Relaxed structures: Zn2OS

Films of Zn2OS with (110) faces were cut to different thicknesses. Each has the bulk's composition, and bare surfaces. The in-plane lattice was held at the bulk's, and all atoms relaxed.

Zn2OS (I-42d), relaxed in r2SCAN+rVV10:
{"group": "I-42d", "cell": {"a": 4.94, "c": 9.873}, "sites": [["O", "4a", 0, 0, 0], ["S", "4b", 0, 0, 0.5], ["Zn", "8d", 0.1938, 0.75, 0.125]]}

The (110) surface of Zn2OS (I-42d), 3.5 Å film, relaxed in HSE06:
8
Lattice="6.0802 0.019 0 -1.9903 5.7452 0 0 0 15.1289" pbc="T T F"
S 2.899 0.093 6.255
O 4.888 3.037 7.1
Zn 3.256 2.116 7.164
Zn -0.845 4.852 7.27
Zn 2.195 4.861 7.859
Zn 0.216 2.107 7.964
O 1.848 3.027 8.029
S 5.939 0.102 8.874

The (110) surface of Zn2OS (I-42d), 3.5 Å film, relaxed in PBEsol:
8
Lattice="6.0405 0 0 -1.9951 5.7015 0 0 0 15.1289" pbc="T T F"
S 2.864 0.085 6.254
O 4.862 2.992 7.07
Zn 3.232 2.078 7.179
Zn -0.857 4.823 7.305
Zn 2.163 4.823 7.824
Zn 0.212 2.078 7.949
O 1.842 2.992 8.058
S 5.884 0.085 8.875

The (110) surface of Zn2OS (I-42d), 3.5 Å film, relaxed in r2SCAN:
8
Lattice="6.0664 -0.0052 0 -2.0085 5.7243 0 0 0 15.1289" pbc="T T F"
S 2.884 0.081 6.256
O 4.87 3.001 7.099
Zn 3.239 2.086 7.174
Zn -0.859 4.837 7.298
Zn 2.175 4.835 7.831
Zn 0.206 2.088 7.955
O 1.837 3.004 8.03
S 5.917 0.079 8.873

The (110) surface of Zn2OS (I-42d), 3.5 Å film, relaxed in r2SCAN+rVV10:
8
Lattice="6.0476 -0.008 0 -2.005 5.7055 0 0 0 15.1289" pbc="T T F"
S 2.877 0.077 6.248
O 4.855 2.988 7.089
Zn 3.225 2.076 7.173
Zn -0.859 4.825 7.299
Zn 2.165 4.821 7.83
Zn 0.202 2.08 7.956
O 1.831 2.992 8.04
S 5.901 0.073 8.881

The (110) surface of Zn2OS (I-42d), 5.2 Å film, relaxed in HSE06:
12
Lattice="6.0802 0.019 0 -1.9903 5.7452 0 0 0 16.8766" pbc="T T F"
S 3.07 0.021 6.253
Zn -0.836 4.798 6.828
O 4.905 2.991 7.043
Zn 3.216 2.139 7.05
S 5.971 0.096 8.438
O 1.975 2.931 8.438
Zn 1.871 4.954 8.404
Zn 0.032 2.362 8.472
O 2.886 0.147 9.834
Zn 3.133 2.022 9.826
Zn -0.715 4.969 10.049
S 5.084 2.86 10.624

The (110) surface of Zn2OS (I-42d), 5.2 Å film, relaxed in PBEsol:
12
Lattice="6.0405 0 0 -1.9951 5.7015 0 0 0 16.8766" pbc="T T F"
S 3.049 0.01 6.251
Zn -0.83 4.759 6.882
O 4.869 2.933 7.042
Zn 3.183 2.089 7.085
S 5.921 0.085 8.438
O 1.94 2.909 8.438
Zn 1.828 4.919 8.372
Zn 0.006 2.351 8.505
O 2.885 0.137 9.834
Zn 3.124 2.007 9.792
Zn -0.721 4.913 9.995
S 5.043 2.82 10.626

The (110) surface of Zn2OS (I-42d), 5.2 Å film, relaxed in r2SCAN:
12
Lattice="6.0664 -0.0052 0 -2.0085 5.7243 0 0 0 16.8766" pbc="T T F"
S 3.055 0.005 6.245
Zn -0.845 4.77 6.862
Zn 3.19 2.097 7.074
O 4.877 2.943 7.065
S 5.955 0.074 8.438
O 1.951 2.915 8.438
Zn 1.843 4.927 8.378
Zn 0.016 2.352 8.499
O 2.891 0.144 9.811
Zn 3.132 2.016 9.803
Zn -0.724 4.941 10.015
S 5.062 2.833 10.631

The (110) surface of Zn2OS (I-42d), 5.2 Å film, relaxed in r2SCAN+rVV10:
12
Lattice="6.0476 -0.008 0 -2.005 5.7055 0 0 0 16.8766" pbc="T T F"
S 3.051 -0.002 6.24
Zn -0.845 4.754 6.863
Zn 3.172 2.084 7.077
O 4.859 2.926 7.069
S 5.937 0.07 8.438
O 1.943 2.904 8.438
Zn 1.831 4.911 8.372
Zn 0.011 2.347 8.505
O 2.885 0.145 9.807
Zn 3.124 2.015 9.8
Zn -0.724 4.925 10.014
S 5.052 2.819 10.637

The (110) surface of Zn2OS (I-42d), 7.0 Å film, relaxed in HSE06:
16
Lattice="6.0802 0.019 0 -1.9903 5.7452 0 0 0 18.6243" pbc="T T F"
S 3.088 0.029 6.393
O 4.947 2.964 6.822
Zn -0.849 4.785 6.828
Zn 3.269 2.172 7.156
Zn 0.095 2.313 8.186
S 6.009 0.067 8.446
O 1.984 2.913 8.459
Zn 1.853 4.95 8.46
O 2.979 0.041 10.166
Zn 2.848 2.078 10.164
S 5.014 2.94 10.178
Zn -0.9 5.186 10.438
Zn 2.274 5.045 11.468
O 5.942 0.091 11.803
Zn 0.146 1.912 11.797
S 2.092 2.902 12.232

The (110) surface of Zn2OS (I-42d), 7.0 Å film, relaxed in PBEsol:
16
Lattice="6.0405 0 0 -1.9951 5.7015 0 0 0 18.6243" pbc="T T F"
S 3.074 0.021 6.412
O 4.911 2.908 6.809
Zn -0.838 4.741 6.897
Zn 3.243 2.131 7.205
Zn 0.075 2.297 8.197
S 5.963 0.051 8.465
O 1.954 2.89 8.472
Zn 1.817 4.915 8.46
O 2.951 0.039 10.152
Zn 2.814 2.064 10.165
S 4.966 2.902 10.159
Zn -0.922 5.147 10.427
Zn 2.245 4.982 11.419
Zn 0.16 1.891 11.727
O 5.909 0.057 11.815
S 2.077 2.872 12.212

The (110) surface of Zn2OS (I-42d), 7.0 Å film, relaxed in r2SCAN:
16
Lattice="6.0664 -0.0052 0 -2.0085 5.7243 0 0 0 18.6243" pbc="T T F"
S 3.082 0.019 6.405
O 4.924 2.92 6.829
Zn -0.853 4.76 6.867
Zn 3.249 2.142 7.189
Zn 0.08 2.304 8.196
S 5.995 0.044 8.451
O 1.965 2.897 8.472
Zn 1.827 4.926 8.458
O 2.969 0.034 10.153
Zn 2.831 2.064 10.166
S 4.991 2.906 10.173
Zn -0.924 5.166 10.428
Zn 2.244 5.004 11.435
O 5.928 0.058 11.796
Zn 0.151 1.898 11.758
S 2.078 2.881 12.22

The (110) surface of Zn2OS (I-42d), 7.0 Å film, relaxed in r2SCAN+rVV10:
16
Lattice="6.0476 -0.008 0 -2.005 5.7055 0 0 0 18.6243" pbc="T T F"
S 3.079 0.014 6.406
O 4.909 2.905 6.824
Zn -0.854 4.747 6.872
Zn 3.236 2.132 7.196
Zn 0.078 2.298 8.194
S 5.977 0.04 8.458
O 1.957 2.886 8.476
Zn 1.814 4.91 8.463
O 2.959 0.034 10.148
Zn 2.817 2.057 10.162
S 4.975 2.893 10.166
Zn -0.924 5.15 10.431
Zn 2.234 4.985 11.429
O 5.912 0.052 11.8
Zn 0.148 1.894 11.753
S 2.076 2.867 12.218

The (110) surface of Zn2OS (I-42d), 8.7 Å film, relaxed in HSE06:
20
Lattice="6.0802 0.019 0 -1.9903 5.7452 0 0 0 20.3721" pbc="T T F"
S 3.127 0.012 6.417
O 4.973 2.979 6.797
Zn -0.822 4.797 6.84
Zn 3.292 2.181 7.074
Zn 0.103 2.334 8.186
O 2.004 2.916 8.375
S 6.016 0.083 8.456
Zn 1.868 4.942 8.532
Zn 2.898 2.049 9.989
O 2.997 0.04 10.186
S 5.052 2.915 10.186
Zn -0.922 5.215 10.383
Zn 2.087 5.251 11.84
S 1.963 2.922 11.916
O 6.035 0.047 11.997
Zn -0.124 2.013 12.186
Zn -0.917 4.799 13.298
Zn 3.325 2.093 13.532
O 4.966 2.969 13.575
S 1.076 5.672 13.955

The (110) surface of Zn2OS (I-42d), 8.7 Å film, relaxed in PBEsol:
20
Lattice="6.0405 0 0 -1.9951 5.7015 0 0 0 20.3721" pbc="T T F"
S 3.115 0 6.444
O 4.941 2.924 6.8
Zn -0.811 4.755 6.924
Zn 3.27 2.136 7.13
Zn 0.086 2.317 8.211
O 1.974 2.894 8.39
S 5.969 0.068 8.486
Zn 1.832 4.907 8.538
Zn 2.869 2.03 9.987
O 2.973 0.033 10.186
S 5.006 2.877 10.186
Zn -0.941 5.173 10.385
Zn 2.041 5.202 11.834
S 1.935 2.895 11.886
O 5.984 0.032 11.982
Zn -0.136 2.004 12.161
Zn -0.908 4.76 13.242
Zn 3.307 2.046 13.448
O 4.94 2.922 13.573
S 1.056 5.612 13.928

The (110) surface of Zn2OS (I-42d), 8.7 Å film, relaxed in r2SCAN:
20
Lattice="6.0664 -0.0052 0 -2.0085 5.7243 0 0 0 20.3721" pbc="T T F"
S 3.12 -0.002 6.437
O 4.952 2.934 6.81
Zn -0.829 4.773 6.891
Zn 3.274 2.148 7.109
Zn 0.089 2.323 8.201
O 1.983 2.898 8.387
S 6.001 0.059 8.474
Zn 1.841 4.916 8.538
Zn 2.882 2.03 9.986
O 2.989 0.029 10.186
S 5.027 2.882 10.186
Zn -0.944 5.193 10.386
Zn 2.055 5.218 11.834
S 1.947 2.9 11.898
O 6.015 0.025 11.985
Zn -0.134 2.008 12.171
Zn -0.926 4.784 13.263
Zn 3.316 2.061 13.481
O 4.952 2.936 13.562
S 1.053 5.639 13.935

The (110) surface of Zn2OS (I-42d), 8.7 Å film, relaxed in r2SCAN+rVV10:
20
Lattice="6.0476 -0.008 0 -2.005 5.7055 0 0 0 20.3721" pbc="T T F"
S 1.112 5.696 6.442
O 4.936 2.919 6.81
Zn -0.832 4.759 6.9
Zn 3.26 2.137 7.115
Zn 0.085 2.317 8.204
O 1.975 2.886 8.39
S 5.981 0.056 8.484
Zn 1.828 4.897 8.545
Zn 2.87 2.021 9.982
O 2.98 0.027 10.186
S 5.01 2.869 10.186
Zn -0.944 5.177 10.39
Zn 2.046 5.203 11.827
S 1.939 2.89 11.889
O 5.997 0.023 11.982
Zn -0.137 2.003 12.168
Zn -0.924 4.771 13.257
Zn 3.302 2.054 13.472
O 4.939 2.923 13.562
S 1.055 5.616 13.93
